Relaxed structures: TaWS4

Sheets with different numbers of (100) layers were taken from layered TaWS4, stacked as in the bulk. Indices refer to the conventional cell of the ordered crystal (Cm). On the hexagonal axes of the simpler crystal in which Ta and W aren't told apart, (100) is of the type {0001}. Each sheet stands free in vacuum, and its atoms and in-plane lattice relaxed.

TaWS4 (Cm), relaxed in PBE+D3(BJ) (VASP):
{"group": "Cm", "cell": {"a": 12.043, "b": 3.227, "c": 11.211, "beta": 99.03}, "sites": [["S", "2a", 0.1285, 0, 0.1873], ["S", "2a", 0.1296, 0, 0.6878], ["S", "2a", 0.1309, 0.5, 0.4455], ["S", "2a", 0.1329, 0.5, 0.9332], ["S", "2a", 0.3653, 0, 0.4009], ["S", "2a", 0.3666, 0, 0.8882], ["S", "2a", 0.3687, 0.5, 0.1424], ["S", "2a", 0.3689, 0.5, 0.645], ["Ta", "2a", 0.4984, 0, 0.2584], ["Ta", "2a", 0.4999, 0.5, 0.993], ["W", "2a", 0.4985, 0.5, 0.5021], ["W", "2a", 0.4996, 0, 0.7475]]}

A sheet of TaWS4 (Cm), 1 layer, relaxed in PBE+D3(BJ) (VASP):
12
Lattice="11.2302 0 0 0 3.2341 0 0 0 16.1826" pbc="T T F"
S 1.956 0 6.501
S 7.411 0 6.499
S 4.694 1.617 6.532
S 10.327 1.617 6.551
W 3.786 0 8.09
Ta 9.25 0 8.09
Ta 1.035 1.617 8.09
W 6.536 1.617 8.09
S 4.694 1.617 9.647
S 10.327 1.617 9.629
S 1.956 0 9.679
S 7.411 0 9.68

A sheet of TaWS4 (Cm), 2 layers, relaxed in PBE+D3(BJ) (VASP):
24
Lattice="11.2209 0 0 0 3.2312 0 0 0 22.1295" pbc="T T F"
S 1.958 0 6.492
S 7.407 0 6.493
S 4.69 1.616 6.531
S 10.321 1.616 6.528
W 3.783 0 8.09
Ta 9.258 0 8.076
Ta 1.031 1.616 8.082
W 6.533 1.616 8.087
S 4.693 1.616 9.638
S 10.316 1.616 9.614
S 1.946 0 9.665
S 7.419 0 9.661
S 0.043 0 12.506
S 5.627 0 12.491
S 2.89 1.616 12.471
S 8.358 1.616 12.457
W 7.472 0 14.034
W 4.725 1.616 14.044
Ta 10.203 1.616 14.042
Ta 1.971 0 14.055
S 0.035 0 15.594
S 5.636 0 15.6
S 2.901 1.616 15.643
S 8.349 1.616 15.623
